Relaxed structures: Ba2ZrTiO6

In Ba2ZrTiO6 at 8 GPa, every Ti atom was replaced by Sn, Hf or Pb. Each began in the structure of Ba2ZrTiO6, and the atoms and the lattice relaxed at 8 GPa within its symmetry.

Ba2ZrTiO6 (P4/mmm), at 8 GPa, relaxed in PBEsol (VASP):
{"group": "P4/mmm", "cell": {"a": 5.683, "c": 4.052}, "sites": [["Ba", "2e", 0, 0.5, 0.5], ["O", "1b", 0, 0, 0.5], ["O", "1d", 0.5, 0.5, 0.5], ["O", "4j", 0.2581, 0.2581, 0], ["Ti", "1c", 0.5, 0.5, 0], ["Zr", "1a", 0, 0, 0]]}

Ba2ZrSnO6 (P4/mmm), at 8 GPa, relaxed in PBEsol (VASP):
{"group": "P4/mmm", "cell": {"a": 5.783, "c": 4.117}, "sites": [["Ba", "2e", 0, 0.5, 0.5], ["O", "1b", 0, 0, 0.5], ["O", "1d", 0.5, 0.5, 0.5], ["O", "4j", 0.2512, 0.2512, 0], ["Sn", "1c", 0.5, 0.5, 0], ["Zr", "1a", 0, 0, 0]]}

Ba2ZrHfO6 (P4/mmm), at 8 GPa, relaxed in PBEsol (VASP):
{"group": "P4/mmm", "cell": {"a": 5.817, "c": 4.112}, "sites": [["Ba", "2e", 0, 0.5, 0.5], ["Hf", "1c", 0.5, 0.5, 0], ["O", "1b", 0, 0, 0.5], ["O", "1d", 0.5, 0.5, 0.5], ["O", "4j", 0.2513, 0.2513, 0], ["Zr", "1a", 0, 0, 0]]}

Ba2ZrPbO6 (P4/mmm), at 8 GPa, relaxed in PBEsol (VASP):
{"group": "P4/mmm", "cell": {"a": 5.878, "c": 4.177}, "sites": [["Ba", "2e", 0, 0.5, 0.5], ["O", "1b", 0, 0, 0.5], ["O", "1d", 0.5, 0.5, 0.5], ["O", "4j", 0.2454, 0.2454, 0], ["Pb", "1c", 0.5, 0.5, 0], ["Zr", "1a", 0, 0, 0]]}
